Relaxed structures: InNbO4

In InNbO4, a fraction x of the In atoms was replaced by Ga. Every composition used one cell of 12 atoms with 2 of these sites, and the atoms and the lattice relaxed.

InNbO4 (P2/c), relaxed in OFR2 (VASP):
{"group": "P2/c", "cell": {"a": 4.857, "b": 5.796, "c": 5.142, "beta": 90.99}, "sites": [["In", "2e", 0, 0.1822, 0.75], ["Nb", "2f", 0.5, 0.3216, 0.25], ["O", "4g", 0.2406, 0.1178, 0.0988], ["O", "4g", 0.285, 0.3989, 0.5612]]}

InGaNb2O8 (P2), relaxed in PBEsol (VASP):
{"group": "P2", "cell": {"a": 4.718, "b": 5.705, "c": 5.051, "beta": 90.23}, "sites": [["Ga", "1b", 0, 0.1754, 0.5], ["In", "1a", 0, 0.8292, 0], ["Nb", "1c", 0.5, 0.3177, 0], ["Nb", "1d", 0.5, 0.675, 0.5], ["O", "2e", 0.2319, 0.1261, 0.8238], ["O", "2e", 0.2376, 0.8896, 0.3547], ["O", "2e", 0.2685, 0.3848, 0.3218], ["O", "2e", 0.2908, 0.6009, 0.8208]]}

InGaNb2O8 (P2), relaxed in OFR2 (VASP):
{"group": "P2", "cell": {"a": 4.718, "b": 5.706, "c": 5.049, "beta": 90.16}, "sites": [["Ga", "1b", 0, 0.1764, 0.5], ["In", "1a", 0, 0.8283, 0], ["Nb", "1c", 0.5, 0.316, 0], ["Nb", "1d", 0.5, 0.6768, 0.5], ["O", "2e", 0.2319, 0.125, 0.8231], ["O", "2e", 0.2375, 0.891, 0.3541], ["O", "2e", 0.2672, 0.3851, 0.3213], ["O", "2e", 0.2904, 0.6003, 0.8203]]}

GaNbO4 (P2/c), relaxed in OFR2 (VASP):
{"group": "P2/c", "cell": {"a": 4.608, "b": 5.575, "c": 4.945, "beta": 90.9}, "sites": [["Ga", "2e", 0, 0.1663, 0.75], ["Nb", "2f", 0.5, 0.3156, 0.25], ["O", "4g", 0.2291, 0.1132, 0.4223], ["O", "4g", 0.2716, 0.3875, 0.9206]]}
